Relaxed structures: Sr2ZrO2S2

In Sr2ZrO2S2, every S atom was replaced by Se or Te. Each began in the structure of Sr2ZrO2S2, and the atoms and the lattice relaxed within its symmetry.

Sr2ZrO2S2 (I4/mmm), unstable to distortion according to a learned potential, relaxed in PBEsol (VASP):
{"group": "I4/mmm", "cell": {"a": 4.174, "c": 15.186}, "sites": [["O", "4c", 0, 0.5, 0], ["S", "4e", 0, 0, 0.169], ["Sr", "4e", 0, 0, 0.3664], ["Zr", "2a", 0, 0, 0]]}

Sr2ZrO2S2 (I4/mmm), unstable to distortion according to a learned potential, relaxed in r2SCAN (VASP):
{"group": "I4/mmm", "cell": {"a": 4.202, "c": 15.386}, "sites": [["O", "4c", 0, 0.5, 0], ["S", "4e", 0, 0, 0.1679], ["Sr", "4e", 0, 0, 0.3662], ["Zr", "2a", 0, 0, 0]]}

Sr2ZrO2S2 (I4/mmm), unstable to distortion according to a learned potential, relaxed in LDA (our DFT code):
{"group": "I4/mmm", "cell": {"a": 4.137, "c": 14.953}, "sites": [["O", "4c", 0, 0.5, 0], ["S", "4e", 0, 0, 0.17], ["Sr", "4e", 0, 0, 0.3673], ["Zr", "2a", 0, 0, 0]]}

Sr2ZrO2Se2 (I4/mmm), relaxed in PBEsol (VASP):
{"group": "I4/mmm", "cell": {"a": 4.22, "c": 15.752}, "sites": [["O", "4c", 0, 0.5, 0], ["Se", "4e", 0, 0, 0.171], ["Sr", "4e", 0, 0, 0.3732], ["Zr", "2a", 0, 0, 0]]}

Sr2ZrO2Se2 (I4/mmm), relaxed in r2SCAN (VASP):
{"group": "I4/mmm", "cell": {"a": 4.25, "c": 15.987}, "sites": [["O", "4c", 0, 0.5, 0], ["Se", "4e", 0, 0, 0.1693], ["Sr", "4e", 0, 0, 0.3729], ["Zr", "2a", 0, 0, 0]]}

Sr2ZrO2Se2 (I4/mmm), relaxed in LDA (our DFT code):
{"group": "I4/mmm", "cell": {"a": 4.18, "c": 15.477}, "sites": [["O", "4c", 0, 0.5, 0], ["Se", "4e", 0, 0, 0.1721], ["Sr", "4e", 0, 0, 0.374], ["Zr", "2a", 0, 0, 0]]}

Sr2ZrO2Te2 (I4/mmm), relaxed in PBEsol (VASP):
{"group": "I4/mmm", "cell": {"a": 4.291, "c": 16.903}, "sites": [["O", "4c", 0, 0.5, 0], ["Sr", "4e", 0, 0, 0.3882], ["Te", "4e", 0, 0, 0.1737], ["Zr", "2a", 0, 0, 0]]}

Sr2ZrO2Te2 (I4/mmm), relaxed in r2SCAN (VASP):
{"group": "I4/mmm", "cell": {"a": 4.329, "c": 17.45}, "sites": [["O", "4c", 0, 0.5, 0], ["Sr", "4e", 0, 0, 0.3897], ["Te", "4e", 0, 0, 0.1693], ["Zr", "2a", 0, 0, 0]]}

Sr2ZrO2Te2 (I4/mmm), relaxed in LDA (our DFT code):
{"group": "I4/mmm", "cell": {"a": 4.25, "c": 16.598}, "sites": [["O", "4c", 0, 0.5, 0], ["Sr", "4e", 0, 0, 0.3887], ["Te", "4e", 0, 0, 0.1748], ["Zr", "2a", 0, 0, 0]]}

Sr2ZrO2Se2 (I4/mmm), held on the lattice of Sr2ZrO2S2, relaxed in HSE06 (VASP):
{"group": "I4/mmm", "cell": {"a": 4.186, "c": 15.422}, "sites": [["O", "4c", 0, 0.5, 0], ["Se", "4e", 0, 0, 0.1726], ["Sr", "4e", 0, 0, 0.3724], ["Zr", "2a", 0, 0, 0]]}

Sr2ZrO2Se2 (I4/mmm), held on the lattice of Sr2ZrO2S2, relaxed in PBEsol (VASP):
{"group": "I4/mmm", "cell": {"a": 4.174, "c": 15.186}, "sites": [["O", "4c", 0, 0.5, 0], ["Se", "4e", 0, 0, 0.1744], ["Sr", "4e", 0, 0, 0.3738], ["Zr", "2a", 0, 0, 0]]}

Sr2ZrO2Se2 (I4/mmm), held on the lattice of Sr2ZrO2S2, relaxed in r2SCAN (VASP):
{"group": "I4/mmm", "cell": {"a": 4.202, "c": 15.388}, "sites": [["O", "4c", 0, 0.5, 0], ["Se", "4e", 0, 0, 0.173], ["Sr", "4e", 0, 0, 0.3731], ["Zr", "2a", 0, 0, 0]]}

Sr2ZrO2Se2 (I4/mmm), held on the lattice of Sr2ZrO2S2, relaxed in LDA (our DFT code):
{"group": "I4/mmm", "cell": {"a": 4.137, "c": 14.953}, "sites": [["O", "4c", 0, 0.5, 0], ["Se", "4e", 0, 0, 0.1753], ["Sr", "4e", 0, 0, 0.3747], ["Zr", "2a", 0, 0, 0]]}
